Relaxed structures: Mn2NiAuSb2

In Mn2NiAuSb2, every Sb atom was replaced by As, Pb or Bi. Each began in the structure of Mn2NiAuSb2, and the atoms and the lattice relaxed within its symmetry.

Mn2NiAuAs2 (R3m), held on the lattice of Mn2NiAuSb2, spin-polarized, relaxed in PBE (VASP):
{"group": "R3m", "cell": {"a": 4.353, "c": 21.652}, "sites": [["As", "3a", 0, 0, 0.3865], ["As", "3a", 0, 0, 0.8675], ["Au", "3a", 0, 0, 0.0004], ["Mn", "3a", 0, 0, 0.1298], ["Mn", "3a", 0, 0, 0.6161], ["Ni", "3a", 0, 0, 0.4996]]}
